Relaxed structures: WTeO6

In strained WTeO6, one W atom in 4 was replaced by Nb or Mo. All runs used one cell of 32 atoms, in which the atoms and the lattice normal to the strained plane relaxed.

Nb substituting for W in WTeO6 (R-3), under +1% of biaxial strain in the (0001) plane (on the ordered crystal's own axes), 1 in 4, relaxed in PBE (VASP):
{"group": "R-3", "cell": {"a": 10.446, "c": 13.322}, "sites": [["Nb", "3a", 0, 0, 0], ["O", "18f", 0.0007, 0.207, 0.251], ["O", "18f", 0.001, 0.7071, 0.2509], ["O", "18f", 0.0394, 0.8727, 0.4163], ["O", "18f", 0.0409, 0.17, 0.9151], ["Te", "3b", 0, 0, 0.5], ["Te", "9d", 0, 0.5, 0.5], ["W", "9e", 0, 0.5, 0]]}

Mo substituting for W in WTeO6 (R-3), under +1% of biaxial strain in the (0001) plane (on the ordered crystal's own axes), 1 in 4, relaxed in PBE (VASP):
{"group": "R-3", "cell": {"a": 10.446, "c": 13.179}, "sites": [["Mo", "3a", 0, 0, 0], ["O", "18f", 0.0002, 0.205, 0.2506], ["O", "18f", 0.0005, 0.7052, 0.2503], ["O", "18f", 0.0383, 0.8714, 0.4162], ["O", "18f", 0.0388, 0.166, 0.9174], ["Te", "3b", 0, 0, 0.5], ["Te", "9d", 0, 0.5, 0.5], ["W", "9e", 0, 0.5, 0]]}
